Relaxed structures: Pt3TeSe5

In Pt3TeSe5, every Pt atom was replaced by Pd or Sn. Each began in the structure of Pt3TeSe5, and the atoms and the lattice relaxed within its symmetry.

Pt3TeSe5 (P31m), relaxed in PBEsol (VASP):
{"group": "P31m", "cell": {"a": 6.602, "c": 4.936}, "sites": [["Pt", "3c", 0, 0.3371, 0.0033], ["Se", "2b", "1/3", "2/3", 0.7504], ["Se", "3c", 0, 0.6716, 0.2578], ["Te", "1a", 0, 0, 0.716]]}

Sn3TeSe5 (P31m), held on the lattice of Pt3TeSe5, relaxed in PBEsol (VASP):
{"group": "P31m", "cell": {"a": 6.602, "c": 4.936}, "sites": [["Se", "2b", "1/3", "2/3", 0.6904], ["Se", "3c", 0, 0.6652, 0.3129], ["Sn", "3c", 0, 0.3421, 0.0037], ["Te", "1a", 0, 0, 0.6695]]}
